Relaxed structures: Al3NO3

In Al3NO3, one N atom in 4 was replaced by C or Ge. All runs used one cell of 28 atoms, in which the atoms and the lattice relaxed.

C substituting for N in Al3NO3 (R-3m), 1 in 4, spin-polarized, relaxed in PBEsol (Quantum ESPRESSO):
28
Lattice="0 -4.8852 2.8205 0 0 5.641 -9.4472 1.6284 -2.8205" pbc="T T T"
O -8.298 0.762 -1.32
O -8.298 -1.524 0
Al -7.084 0 0
N -3.692 0 0
Al -1.864 0 0
O -3.504 -2.485 1.337
O -5.902 -0.77 1.333
O -8.298 0.762 1.32
Al -0.005 -2.44 1.415
O -5.902 -3.346 2.82
N -8.447 -1.628 2.82
Al -6.61 -1.628 2.82
Al -2.824 -1.628 2.82
N -1.014 -1.628 2.82
Al -0.005 -0.005 2.82
O -3.504 0.084 2.82
Al -4.677 -4.077 4.22
Al -0.005 -2.44 4.226
O -1.186 -4.028 4.304
O -3.504 -2.485 4.304
O -5.902 -0.77 4.308
Al -7.686 -3.257 5.641
C -5.806 -3.257 5.641
Al -2.343 -3.257 5.641
O -1.186 -1.714 5.641
Al -4.677 -1.616 5.641
O -1.186 -4.028 6.978
Al -4.677 -4.077 7.062

Ge substituting for N in Al3NO3 (R-3m), 1 in 4, relaxed in PBEsol (Quantum ESPRESSO):
28
Lattice="0 -4.9487 2.8571 0 0 5.7142 -9.7646 1.6496 -2.8571" pbc="T T T"
O -8.7 0.754 -1.306
O -8.7 -1.508 0
Al -7.26 0 0
N -3.726 0 0
Al -1.887 0 0
O -6.068 -0.774 1.341
O -8.7 0.754 1.306
O -3.527 -2.518 1.353
Al -0.025 -2.465 1.444
O -6.068 -3.4 2.857
N -8.75 -1.65 2.857
Al -6.838 -1.65 2.857
Al -2.865 -1.65 2.857
N -1.07 -1.65 2.857
Al -0.025 -0.018 2.857
O -3.527 0.088 2.857
Al -4.698 -4.153 4.235
Al -0.025 -2.465 4.27
O -1.211 -4.084 4.355
O -3.527 -2.518 4.362
O -6.068 -0.774 4.373
Al -8.386 -3.299 5.714
Ge -6.217 -3.299 5.714
Al -2.374 -3.299 5.714
O -1.211 -1.73 5.714
Al -4.698 -1.591 5.714
O -1.211 -4.084 7.074
Al -4.698 -4.153 7.194
